Relaxed structures: HfNb4N5

Films of HfNb4N5 with (100) faces were cut to different thicknesses. Each has the bulk's composition, and bare surfaces. Indices refer to the conventional cell of the ordered crystal (I4/m). On the cubic axes of the simpler crystal in which Nb and Hf aren't told apart, (100) is of the type {310}. The in-plane lattice was held at the bulk's, and all atoms relaxed.

HfNb4N5 (I4/m), relaxed in r2SCAN:
{"group": "I4/m", "cell": {"a": 7.095, "c": 4.368}, "sites": [["Hf", "2b", 0, 0, 0.5], ["N", "2a", 0, 0, 0], ["N", "8h", 0.112, 0.2863, 0.5], ["Nb", "8h", 0.0866, 0.3216, 0]]}

HfNb4N5 (I4/m), relaxed in PBEsol:
{"group": "I4/m", "cell": {"a": 7.03, "c": 4.353}, "sites": [["Hf", "2b", 0, 0, 0.5], ["N", "2a", 0, 0, 0], ["N", "8h", 0.1118, 0.2885, 0.5], ["Nb", "8h", 0.0884, 0.3194, 0]]}

HfNb4N5 (I4/m), relaxed in r2SCAN+SOC:
{"group": "I4/m", "cell": {"a": 7.094, "c": 4.368}, "sites": [["Hf", "2b", 0, 0, 0.5], ["N", "2a", 0, 0, 0], ["N", "8h", 0.1119, 0.2862, 0.5], ["Nb", "8h", 0.0865, 0.3216, 0]]}

The (100) surface of HfNb4N5 (I4/m), 3.5 Å film, relaxed in r2SCAN:
10
Lattice="7.095 0 0 0 4.3681 0 0 0 15.9737" pbc="T T F"
N 6.654 2.184 6.595
Nb 6.609 0 6.814
N 1.572 0 7.206
Nb 1.481 2.184 7.639
Hf 3.547 0 7.987
N 3.547 2.184 7.987
Nb 5.614 2.184 8.335
N 5.523 0 8.768
Nb 0.486 0 9.16
N 0.441 2.184 9.378

The (100) surface of HfNb4N5 (I4/m), 3.5 Å film, relaxed in PBEsol:
10
Lattice="7.03 0 0 0 4.3526 0 0 0 15.9737" pbc="T T F"
N 6.562 2.176 6.598
Nb 6.537 0 6.816
N 1.544 0 7.213
Nb 1.466 2.176 7.619
Hf 3.515 0 7.987
N 3.515 2.176 7.987
Nb 5.564 2.176 8.354
N 5.486 0 8.761
Nb 0.493 0 9.158
N 0.468 2.176 9.376

The (100) surface of HfNb4N5 (I4/m), 3.5 Å film, relaxed in r2SCAN+SOC:
10
Lattice="7.0943 0 0 0 4.3676 0 0 0 15.9737" pbc="T T F"
N 6.655 2.184 6.594
Nb 6.61 0 6.813
N 1.573 0 7.207
Nb 1.481 2.184 7.64
Hf 3.547 0 7.987
N 3.547 2.184 7.987
Nb 5.613 2.184 8.333
N 5.522 0 8.766
Nb 0.484 0 9.161
N 0.439 2.184 9.38

The (100) surface of HfNb4N5 (I4/m), 7.0 Å film, relaxed in r2SCAN:
20
Lattice="7.095 0 0 0 4.3681 0 0 0 19.4887" pbc="T T F"
N 6.523 2.184 6.49
Nb 6.643 0 6.781
N 1.573 0 7.084
Nb 1.359 2.184 7.465
N 3.585 2.184 8.041
Hf 3.451 0 8.084
Nb 5.757 2.184 8.526
N 5.575 0 8.642
Nb 0.592 0 9.261
N 0.779 2.184 9.472
N 2.768 0 10.017
Nb 2.955 2.184 10.228
N 5.068 2.184 10.846
Nb 4.886 0 10.963
N 7.058 0 11.448
Hf 0.096 2.184 11.405
Nb 2.189 0 12.024
N 1.974 2.184 12.405
Nb 3.999 2.184 12.708
N 4.12 0 12.999

The (100) surface of HfNb4N5 (I4/m), 7.0 Å film, relaxed in PBEsol:
20
Lattice="7.03 0 0 0 4.3526 0 0 0 19.4887" pbc="T T F"
N 6.435 2.176 6.554
Nb 6.543 0 6.823
N 1.533 0 7.092
Nb 1.352 2.176 7.484
N 3.542 2.176 8.035
Hf 3.416 0 8.07
Nb 5.656 2.176 8.568
N 5.545 0 8.672
Nb 0.614 0 9.299
N 0.747 2.176 9.461
N 2.768 0 10.028
Nb 2.901 2.176 10.19
N 5.001 2.176 10.816
Nb 4.889 0 10.921
Hf 0.099 2.176 11.419
N 7.003 0 11.454
Nb 2.163 0 12.004
N 1.982 2.176 12.396
Nb 4.002 2.176 12.665
N 4.11 0 12.935

The (100) surface of HfNb4N5 (I4/m), 7.0 Å film, relaxed in r2SCAN+SOC:
20
Lattice="7.0943 0 0 0 4.3676 0 0 0 19.4887" pbc="T T F"
N 6.522 2.184 6.489
Nb 6.643 0 6.78
N 1.574 0 7.086
Nb 1.36 2.184 7.465
N 3.585 2.184 8.04
Hf 3.451 0 8.084
Nb 5.757 2.184 8.525
N 5.573 0 8.641
Nb 0.591 0 9.261
N 0.78 2.184 9.472
N 2.767 0 10.017
Nb 2.956 2.184 10.227
N 5.068 2.184 10.848
Nb 4.884 0 10.964
N 7.057 0 11.448
Hf 0.096 2.184 11.405
Nb 2.188 0 12.024
N 1.973 2.184 12.403
Nb 3.998 2.184 12.709
N 4.119 0 13

The (100) surface of HfNb4N5 (I4/m), 10.5 Å film, relaxed in r2SCAN:
30
Lattice="7.095 0 0 0 4.3681 0 0 0 23.0037" pbc="T T F"
N 6.556 2.184 6.56
Nb 6.612 0 6.857
N 1.552 0 7.105
Nb 1.403 2.184 7.5
N 3.564 2.184 7.912
Hf 3.462 0 8.03
Nb 5.608 2.184 8.491
N 5.549 0 8.735
Nb 0.601 0 9.243
N 0.727 2.184 9.455
N 2.748 0 9.962
Nb 2.942 2.184 10.176
N 5.047 2.184 10.743
Nb 4.789 0 10.898
N 0 0 11.502
Hf 0 2.184 11.502
Nb 2.306 0 12.106
N 2.048 2.184 12.26
Nb 4.153 2.184 12.828
N 4.347 0 13.042
N 6.368 2.184 13.549
Nb 6.494 0 13.761
N 1.546 0 14.269
Nb 1.487 2.184 14.512
Hf 3.633 0 14.974
N 3.531 2.184 15.092
Nb 5.692 2.184 15.503
N 5.543 0 15.899
Nb 0.482 0 16.147
N 0.539 2.184 16.444

The (100) surface of HfNb4N5 (I4/m), 10.5 Å film, relaxed in PBEsol:
30
Lattice="7.03 0 0 0 4.3526 0 0 0 23.0037" pbc="T T F"
N 6.463 2.176 6.61
Nb 6.523 0 6.896
N 1.511 0 7.132
Nb 1.382 2.176 7.522
N 3.523 2.176 7.938
Hf 3.416 0 8.059
Nb 5.543 2.176 8.556
N 5.51 0 8.752
Nb 0.608 0 9.297
N 0.722 2.176 9.462
N 2.731 0 10.003
Nb 2.905 2.176 10.17
N 4.984 2.176 10.762
Nb 4.769 0 10.882
N 0 0 11.502
Hf 0 2.176 11.502
Nb 2.261 0 12.122
N 2.046 2.176 12.242
Nb 4.125 2.176 12.833
N 4.299 0 13.001
N 6.308 2.176 13.542
Nb 6.422 0 13.707
N 1.52 0 14.252
Nb 1.487 2.176 14.448
Hf 3.614 0 14.944
N 3.507 2.176 15.066
Nb 5.648 2.176 15.482
N 5.519 0 15.872
Nb 0.507 0 16.108
N 0.567 2.176 16.393

The (100) surface of HfNb4N5 (I4/m), 10.5 Å film, relaxed in r2SCAN+SOC:
30
Lattice="7.0943 0 0 0 4.3676 0 0 0 23.0037" pbc="T T F"
N 6.556 2.184 6.558
Nb 6.613 0 6.856
N 1.553 0 7.106
Nb 1.403 2.184 7.501
N 3.565 2.184 7.913
Hf 3.463 0 8.031
Nb 5.609 2.184 8.491
N 5.548 0 8.734
Nb 0.601 0 9.242
N 0.728 2.184 9.456
N 2.748 0 9.962
Nb 2.942 2.184 10.177
N 5.048 2.184 10.743
Nb 4.789 0 10.898
N 0 0 11.502
Hf 0 2.184 11.502
Nb 2.305 0 12.106
N 2.046 2.184 12.261
Nb 4.152 2.184 12.827
N 4.347 0 13.042
N 6.367 2.184 13.548
Nb 6.493 0 13.761
N 1.546 0 14.269
Nb 1.485 2.184 14.513
Hf 3.632 0 14.973
N 3.53 2.184 15.091
Nb 5.692 2.184 15.503
N 5.541 0 15.898
Nb 0.482 0 16.148
N 0.539 2.184 16.446

The (100) surface of HfNb4N5 (I4/m), 14.1 Å film, relaxed in r2SCAN:
40
Lattice="7.095 0 0 0 4.3681 0 0 0 26.5187" pbc="T T F"
N 6.549 2.184 6.554
Nb 6.603 0 6.849
N 1.538 0 7.112
Nb 1.398 2.184 7.491
N 3.559 2.184 7.879
Hf 3.46 0 8.015
Nb 5.576 2.184 8.478
N 5.539 0 8.728
Nb 0.591 0 9.235
N 0.708 2.184 9.431
N 2.746 0 9.95
Nb 2.914 2.184 10.154
N 5.04 2.184 10.715
Nb 4.797 0 10.908
N 7.079 0 11.489
Hf 7.086 2.184 11.487
Nb 2.312 0 12.115
N 2.03 2.184 12.275
Nb 4.15 2.184 12.771
N 4.352 0 13.024
N 6.29 2.184 13.495
Nb 6.493 0 13.748
N 1.517 0 14.244
Nb 1.235 2.184 14.404
Hf 3.556 0 15.031
N 3.564 2.184 15.029
Nb 5.846 2.184 15.611
N 5.602 0 15.804
Nb 0.633 0 16.365
N 0.802 2.184 16.569
N 2.839 0 17.088
Nb 2.957 2.184 17.284
N 5.103 2.184 17.791
Nb 5.067 0 18.041
Hf 0.087 2.184 18.503
N 7.083 0 18.639
Nb 2.149 0 19.027
N 2.01 2.184 19.407
Nb 4.039 2.184 19.67
N 4.093 0 19.965

The (100) surface of HfNb4N5 (I4/m), 14.1 Å film, relaxed in PBEsol:
40
Lattice="7.03 0 0 0 4.3526 0 0 0 26.5187" pbc="T T F"
N 6.458 2.176 6.615
Nb 6.518 0 6.9
N 1.497 0 7.162
Nb 1.379 2.176 7.527
N 3.519 2.176 7.928
Hf 3.419 0 8.057
Nb 5.523 2.176 8.562
N 5.502 0 8.762
Nb 0.601 0 9.304
N 0.706 2.176 9.457
N 2.737 0 10.003
Nb 2.883 2.176 10.17
N 4.98 2.176 10.749
Nb 4.784 0 10.916
N 7.025 0 11.504
Hf 7.023 2.176 11.511
Nb 2.271 0 12.142
N 2.031 2.176 12.279
Nb 4.128 2.176 12.799
N 4.309 0 13.004
N 6.236 2.176 13.514
Nb 6.417 0 13.719
N 1.484 0 14.239
Nb 1.244 2.176 14.377
Hf 3.522 0 15.008
N 3.52 2.176 15.015
Nb 5.761 2.176 15.603
N 5.565 0 15.77
Nb 0.632 0 16.349
N 0.778 2.176 16.516
N 2.809 0 17.062
Nb 2.914 2.176 17.214
N 5.043 2.176 17.756
Nb 5.022 0 17.957
Hf 0.096 2.176 18.462
N 7.026 0 18.591
Nb 2.136 0 18.991
N 2.018 2.176 19.357
Nb 4.027 2.176 19.619
N 4.087 0 19.904

The (100) surface of HfNb4N5 (I4/m), 14.1 Å film, relaxed in r2SCAN+SOC:
40
Lattice="7.0943 0 0 0 4.3676 0 0 0 26.5187" pbc="T T F"
N 6.55 2.184 6.552
Nb 6.605 0 6.846
N 1.539 0 7.11
Nb 1.399 2.184 7.491
N 3.559 2.184 7.882
Hf 3.46 0 8.016
Nb 5.579 2.184 8.477
N 5.538 0 8.725
Nb 0.59 0 9.233
N 0.71 2.184 9.432
N 2.745 0 9.95
Nb 2.914 2.184 10.155
N 5.041 2.184 10.715
Nb 4.798 0 10.906
N 7.079 0 11.489
Hf 7.086 2.184 11.487
Nb 2.313 0 12.115
N 2.029 2.184 12.274
Nb 4.148 2.184 12.77
N 4.353 0 13.024
N 6.289 2.184 13.494
Nb 6.493 0 13.749
N 1.518 0 14.244
Nb 1.234 2.184 14.404
Hf 3.556 0 15.032
N 3.563 2.184 15.03
Nb 5.844 2.184 15.612
N 5.6 0 15.803
Nb 0.633 0 16.364
N 0.802 2.184 16.569
N 2.838 0 17.086
Nb 2.957 2.184 17.286
N 5.104 2.184 17.794
Nb 5.062 0 18.041
Hf 0.088 2.184 18.502
N 7.083 0 18.637
Nb 2.148 0 19.028
N 2.008 2.184 19.408
Nb 4.037 2.184 19.672
N 4.092 0 19.967
